Relaxed structures: Mo9Pt2Ag

One point defect at a time was put into Mo9Pt2Ag: Pt-on-Mo antisite (site 1 of 4); Pt vacancy; Ag-on-Pt antisite. The perfect cell has 24 atoms. Its lattice was held, and the atoms relaxed.

Mo9Pt2Ag (P2/m), relaxed in r2SCAN:
{"group": "P2/m", "cell": {"a": 5.594, "b": 3.958, "c": 8.843, "beta": 108.44}, "sites": [["Ag", "1a", 0, 0, 0], ["Mo", "1d", 0.5, 0, 0], ["Mo", "1f", 0, 0.5, 0.5], ["Mo", "1h", 0.5, 0.5, 0.5], ["Mo", "2m", 0.1674, 0, 0.3351], ["Mo", "2n", 0.1669, 0.5, 0.8313], ["Mo", "2n", 0.3355, 0.5, 0.1687], ["Pt", "2m", 0.3332, 0, 0.6661]]}

Mo9Pt2Ag (P2/m), relaxed in PBEsol:
{"group": "P2/m", "cell": {"a": 5.557, "b": 3.934, "c": 8.789, "beta": 108.43}, "sites": [["Ag", "1a", 0, 0, 0], ["Mo", "1d", 0.5, 0, 0], ["Mo", "1f", 0, 0.5, 0.5], ["Mo", "1h", 0.5, 0.5, 0.5], ["Mo", "2m", 0.1676, 0, 0.3349], ["Mo", "2n", 0.1671, 0.5, 0.8314], ["Mo", "2n", 0.3357, 0.5, 0.1686], ["Pt", "2m", 0.3329, 0, 0.6661]]}

Mo9Pt2Ag (P2/m), relaxed in r2SCAN+D3(BJ):
{"group": "P2/m", "cell": {"a": 5.567, "b": 3.942, "c": 8.802, "beta": 108.44}, "sites": [["Ag", "1a", 0, 0, 0], ["Mo", "1d", 0.5, 0, 0], ["Mo", "1f", 0, 0.5, 0.5], ["Mo", "1h", 0.5, 0.5, 0.5], ["Mo", "2m", 0.1673, 0, 0.3348], ["Mo", "2n", 0.1668, 0.5, 0.8315], ["Mo", "2n", 0.3353, 0.5, 0.1685], ["Pt", "2m", 0.3332, 0, 0.6661]]}

A neutral Pt-on-Mo antisite (site 1 of 4) in Mo9Pt2Ag (P2/m), 24-atom cell, relaxed in r2SCAN:
24
Lattice="5.5938 0 3.9582 -5.5938 0 3.9582 2.7969 -8.3887 0" pbc="T T T"
Mo 1.364 -6.983 1.983
Mo 4.23 -6.983 1.978
Mo -1.388 -4.186 1.98
Mo 1.386 -4.184 1.977
Mo -1.399 -1.414 1.971
Mo 1.399 -1.415 1.987
Ag -2.796 -8.353 3.958
Ag 2.796 -8.369 3.958
Pt -2.797 -5.578 3.958
Pt -0.019 -5.595 3.958
Mo 2.798 -5.574 3.958
Pt 5.612 -5.586 3.958
Pt -2.796 -2.835 3.958
Mo 0.004 -2.779 3.958
Pt 2.797 -2.83 3.958
Mo 5.592 -2.759 3.958
Mo -2.793 -0.056 3.958
Mo 2.793 -0.021 3.958
Mo 1.364 -6.983 5.934
Mo 4.23 -6.983 5.938
Mo -1.388 -4.186 5.937
Mo 1.386 -4.184 5.939
Mo -1.399 -1.414 5.945
Mo 1.399 -1.415 5.93

A neutral Pt-on-Mo antisite (site 1 of 4) in Mo9Pt2Ag (P2/m), 24-atom cell, relaxed in PBEsol:
24
Lattice="5.5572 0 3.9343 -5.5572 0 3.9343 2.7786 -8.3379 0" pbc="T T T"
Mo 1.357 -6.94 1.972
Mo 4.201 -6.94 1.969
Mo -1.38 -4.161 1.965
Mo 1.378 -4.16 1.969
Mo -1.392 -1.405 1.961
Mo 1.391 -1.405 1.974
Ag -2.778 -8.306 3.934
Ag 2.779 -8.321 3.934
Pt -0.016 -5.561 3.934
Pt 5.574 -5.553 3.934
Pt -2.779 -5.544 3.934
Mo 2.78 -5.542 3.934
Pt -2.778 -2.812 3.934
Mo 0.002 -2.764 3.934
Pt 2.778 -2.807 3.934
Mo 5.557 -2.748 3.934
Mo -2.776 -0.049 3.934
Mo 2.776 -0.021 3.934
Mo 1.357 -6.94 5.896
Mo 4.201 -6.94 5.9
Mo -1.38 -4.161 5.904
Mo 1.378 -4.16 5.9
Mo -1.392 -1.405 5.908
Mo 1.391 -1.405 5.895

A neutral Pt-on-Mo antisite (site 1 of 4) in Mo9Pt2Ag (P2/m), 24-atom cell, relaxed in r2SCAN+D3(BJ):
24
Lattice="5.5675 0 3.9417 -5.5675 0 3.9417 2.7837 -8.3498 0" pbc="T T T"
Mo 1.36 -6.951 1.975
Mo 4.208 -6.951 1.971
Mo -1.381 -4.167 1.971
Mo 1.38 -4.166 1.969
Mo -1.393 -1.406 1.964
Mo 1.392 -1.407 1.978
Ag -2.783 -8.315 3.942
Ag 2.783 -8.331 3.942
Pt -2.784 -5.554 3.942
Pt -0.019 -5.569 3.942
Pt 5.586 -5.56 3.942
Mo 2.785 -5.55 3.942
Pt -2.783 -2.822 3.942
Mo 0.004 -2.765 3.942
Pt 2.784 -2.816 3.942
Mo 5.566 -2.746 3.942
Mo -2.78 -0.054 3.942
Mo 2.78 -0.021 3.942
Mo 1.36 -6.951 5.909
Mo 4.208 -6.951 5.913
Mo -1.381 -4.167 5.912
Mo 1.38 -4.166 5.914
Mo -1.393 -1.406 5.92
Mo 1.392 -1.407 5.906

A neutral Pt vacancy in Mo9Pt2Ag (P2/m), 24-atom cell, relaxed in r2SCAN:
23
Lattice="5.5938 0 3.9582 -5.5938 0 3.9582 2.7969 -8.3887 0" pbc="T T T"
Mo 4.224 -6.944 1.92
Mo 1.367 -6.949 2.033
Mo -1.375 -4.215 2.021
Mo 1.372 -4.217 2.025
Mo -1.404 -1.422 1.999
Mo 1.41 -1.419 1.988
Ag 2.822 -8.381 3.958
Mo 5.601 -8.383 3.958
Mo -0.009 -8.346 3.958
Mo -2.788 -5.578 3.958
Mo 2.78 -5.574 3.958
Pt 5.589 -5.601 3.958
Mo 0.006 -2.853 3.958
Pt -2.822 -2.796 3.958
Pt 2.83 -2.795 3.958
Mo 5.595 -2.823 3.958
Ag 5.569 -0.004 3.958
Mo 1.367 -6.949 5.883
Mo -1.375 -4.215 5.895
Mo 1.372 -4.217 5.892
Mo -1.404 -1.422 5.917
Mo 1.41 -1.419 5.928
Mo 4.224 -6.944 5.997

A neutral Pt vacancy in Mo9Pt2Ag (P2/m), 24-atom cell, relaxed in PBEsol:
23
Lattice="5.5572 0 3.9343 -5.5572 0 3.9343 2.7786 -8.3379 0" pbc="T T T"
Mo 4.198 -6.904 1.911
Mo 1.358 -6.908 2.018
Mo -1.369 -4.189 2.005
Mo 1.364 -4.19 2.009
Mo -1.396 -1.412 1.986
Mo 1.402 -1.41 1.976
Mo -0.008 -8.297 3.934
Ag 2.802 -8.331 3.934
Mo 5.564 -8.331 3.934
Pt 5.554 -5.564 3.934
Mo -2.769 -5.546 3.934
Mo 2.764 -5.543 3.934
Pt -2.801 -2.781 3.934
Mo 0.004 -2.834 3.934
Pt 2.806 -2.78 3.934
Mo 5.557 -2.803 3.934
Ag 5.535 -0.003 3.934
Mo 1.358 -6.908 5.85
Mo -1.369 -4.189 5.864
Mo 1.364 -4.19 5.859
Mo -1.396 -1.412 5.883
Mo 1.402 -1.41 5.893
Mo 4.198 -6.904 5.957

A neutral Pt vacancy in Mo9Pt2Ag (P2/m), 24-atom cell, relaxed in r2SCAN+D3(BJ):
23
Lattice="5.5675 0 3.9417 -5.5675 0 3.9417 2.7837 -8.3498 0" pbc="T T T"
Mo 4.205 -6.913 1.911
Mo 1.361 -6.917 2.025
Mo -1.369 -4.198 2.015
Mo 1.364 -4.199 2.018
Mo -1.396 -1.413 1.992
Mo 1.403 -1.411 1.98
Mo -0.008 -8.305 3.942
Ag 2.81 -8.342 3.942
Mo 5.575 -8.343 3.942
Mo -2.773 -5.553 3.942
Pt 5.562 -5.574 3.942
Mo 2.765 -5.55 3.942
Pt -2.81 -2.783 3.942
Mo 0.005 -2.841 3.942
Pt 2.817 -2.782 3.942
Mo 5.568 -2.809 3.942
Ag 5.543 -0.004 3.942
Mo 1.361 -6.917 5.858
Mo -1.369 -4.198 5.868
Mo 1.364 -4.199 5.865
Mo -1.396 -1.413 5.892
Mo 1.403 -1.411 5.903
Mo 4.205 -6.913 5.972

A neutral Ag-on-Pt antisite in Mo9Pt2Ag (P2/m), 24-atom cell, relaxed in r2SCAN:
24
Lattice="5.5938 0 3.9582 -5.5938 0 3.9582 2.7969 -8.3887 0" pbc="T T T"
Mo 1.396 -6.985 1.974
Mo 4.197 -6.983 1.984
Mo 1.404 -4.184 1.97
Mo 4.191 -4.185 1.988
Mo -1.405 -1.415 1.978
Mo 1.406 -1.413 1.98
Mo 5.595 -8.387 3.958
Mo -2.806 -5.583 3.958
Ag 0 -5.587 3.958
Mo 2.807 -5.581 3.958
Pt 5.595 -5.589 3.958
Pt -2.796 -2.799 3.958
Mo 0 -2.799 3.958
Pt 2.797 -2.797 3.958
Mo 5.593 -2.813 3.958
Mo -2.799 -0.005 3.958
Ag -0.001 -0.001 3.958
Ag 5.594 -0.005 3.958
Mo 1.396 -6.985 5.943
Mo 4.197 -6.983 5.933
Mo 1.404 -4.184 5.946
Mo 4.191 -4.185 5.928
Mo -1.405 -1.415 5.938
Mo 1.406 -1.413 5.936

A neutral Ag-on-Pt antisite in Mo9Pt2Ag (P2/m), 24-atom cell, relaxed in PBEsol:
24
Lattice="5.5572 0 3.9343 -5.5572 0 3.9343 2.7786 -8.3379 0" pbc="T T T"
Mo 1.386 -6.942 1.961
Mo 4.17 -6.941 1.972
Mo 1.395 -4.16 1.958
Mo 4.163 -4.161 1.977
Mo -1.397 -1.405 1.967
Mo 1.398 -1.404 1.968
Mo 5.558 -8.335 3.934
Ag 0 -5.553 3.934
Pt 5.558 -5.555 3.934
Mo -2.789 -5.549 3.934
Mo 2.789 -5.548 3.934
Pt -2.778 -2.783 3.934
Mo 0 -2.781 3.934
Pt 2.778 -2.78 3.934
Mo 5.557 -2.795 3.934
Mo -2.78 -0.005 3.934
Ag -0.001 -0.001 3.934
Ag 5.558 -0.005 3.934
Mo 1.386 -6.942 5.907
Mo 4.17 -6.941 5.896
Mo 1.395 -4.16 5.91
Mo 4.163 -4.161 5.892
Mo -1.397 -1.405 5.901
Mo 1.398 -1.404 5.901

A neutral Ag-on-Pt antisite in Mo9Pt2Ag (P2/m), 24-atom cell, relaxed in r2SCAN+D3(BJ):
24
Lattice="5.5675 0 3.9417 -5.5675 0 3.9417 2.7837 -8.3498 0" pbc="T T T"
Mo 1.389 -6.953 1.966
Mo 4.177 -6.952 1.975
Mo 1.397 -4.166 1.963
Mo 4.171 -4.167 1.979
Mo -1.398 -1.407 1.97
Mo 1.398 -1.405 1.972
Mo 5.568 -8.348 3.942
Mo -2.792 -5.558 3.942
Ag 0 -5.561 3.942
Mo 2.793 -5.556 3.942
Pt 5.568 -5.563 3.942
Pt -2.783 -2.786 3.942
Mo 0 -2.786 3.942
Pt 2.784 -2.785 3.942
Mo 5.567 -2.798 3.942
Mo -2.786 -0.004 3.942
Ag -0.001 -0.001 3.942
Ag 5.568 -0.005 3.942
Mo 1.389 -6.953 5.917
Mo 4.177 -6.952 5.908
Mo 1.397 -4.166 5.921
Mo 4.171 -4.167 5.904
Mo -1.398 -1.407 5.913
Mo 1.398 -1.405 5.912
